Monoclinic Sn5Cd3O8 from first principles

Sn5Cd3O8 was derived from Sn5Ge3O8 (Cm; itself made from SnO by substitution) by replacing Ge by Cd.

The geometry is from rVV10 (420 eV cutoff) under symmetry constraints. Single-point runs followed with r2SCAN+rVV10.

Computing times, on virtual CPUs of a shared Intel Xeon (Granite Rapids) server
Method | k-points | One run
rVV10 | 7×7×7 | 4.7 min on 4 CPUs
r2SCAN+rVV10 | 7×7×7 | 4 min on 4 CPUs
One run is the wall time to compute the 16-atom cell from scratch, at fixed geometry with those k-points, plus any analysis of its bands, orbitals and charges, which differs between methods.

An atom moved by 2.0 Å as the cell relaxed, so its bonds may not be those that it was built with. The cell's proportions changed by 35% as it relaxed. A machine-learned potential finds that this structure, once disturbed, distorts and gains at least 10 meV per atom. The geometry comes from the rVV10 functional, which tends to make lattice constants too large, by up to about 3%.

Monoclinic, Cm (No. 8), with a = 23.507 Å, b = 4.007 Å, c = 6.269 Å, β = 94.8°
O 2a (0.5098, 0, 0.862), 2a (0.7762, 0, 0.669), 2a (0.5870, 0, 0.231), 2a (0.8521, 0, 0.240), 2a (0.9958, 0, 0.308), 2a (0.3058, 0, 0.976), 2a (0.0841, 0, 0.715), 2a (0.3448, 0, 0.490)
Cd 2a (0.9879, 0, 0.680), 2a (0.2402, 0, 0.493), 2a (0.1254, 0, 0.392)
Sn 2a (0.4998, 0, 0.187), 2a (0.7608, 0, 0.006), 2a (0.6088, 0, 0.871), 2a (0.8617, 0, 0.613), 2a (0.3767, 0, 0.184)

Band gap (eV): rVV10 gives 0.37, r2SCAN+rVV10 gives 0.47
Formation energy (eV/atom): rVV10 gives −1.222
Volume per atom (Å³): rVV10 gives 18.39

In rVV10 the gap is indirect; the valence edge is mainly O p and Sn s.